CdSnAsSb (Cc)

The starting structure is a calculated one from the Open Quantum Materials Database.

Method
We optimised the atoms and lattice with plane-wave r2SCAN in our DFT code, keeping the symmetry. For comparison we relaxed it with PBEsol (our DFT code) and the machine-learned potential PET-MAD-S 1.6+D3(BJ).

Computing times, on virtual CPUs of a shared AMD EPYC server
Method | k-points | One run
r2SCAN (our DFT code) | 4×4×4 | 98 s on 1 CPU
r2SCAN (VASP) | 4×4×4 | not given
PBEsol (our DFT code) | 4×4×4 | 57 s on 1 CPU
r2SCAN+D3(BJ)-ATM (our DFT code) | 4×4×4 | 45 s on 1 CPU
HSE06 (our DFT code) | 3×3×3 | 80 s on 2 CPUs
PET-MAD-S 1.6+D3(BJ) | n/a | under 1 s on 1 CPU
One run is the wall time to compute the 8-atom cell from scratch, at fixed geometry with those k-points, plus any analysis of its bands, orbitals and charges, which differs between methods. Semilocal runs correct the energies, forces and stresses of HSE06 (our DFT code) for a coarse k-mesh, and a single run's time leaves them out.

Structure
The crystal is monoclinic (Cc). Its primitive cell in JSON:
{"lattice_angstrom": [[4.5014, -4.5015, 0.0126], [4.5014, 4.5015, 0.0126], [-4.4353, 0.0, 6.2156]], "species": ["As", "As", "Cd", "Cd", "Sn", "Sn", "Sb", "Sb"], "fractional": [[0.7593, 0.5137, 0.2495], [0.5137, 0.7593, 0.7495], [0.8611, 0.1368, 0.9999], [0.1368, 0.8611, 0.4999], [0.6377, 0.4076, 0.5], [0.4076, 0.6377, 0.0], [0.0141, 0.2625, 0.7505], [0.2625, 0.0141, 0.2505]]}

Stability
At 0 K, PBEsol finds no imaginary vibration at the zone centre.

Properties
Property | Method and value
Formation energy (eV/atom) | r2SCAN gives −0.135, PBEsol gives −0.033, PET-MAD-S 1.6+D3(BJ) gives −0.113
Volume per atom (Å³) | r2SCAN gives 31.55, PBEsol gives 30.96, PET-MAD-S 1.6+D3(BJ) gives 30.92
Bulk modulus (GPa) | PBEsol gives 48, PET-MAD-S 1.6+D3(BJ) gives 49
Shear modulus (GPa) | PBEsol gives 20, PET-MAD-S 1.6+D3(BJ) gives 20
Debye temperature from elasticity (K) | PBEsol gives 199, PET-MAD-S 1.6+D3(BJ) gives 198

It has no band gap in r2SCAN.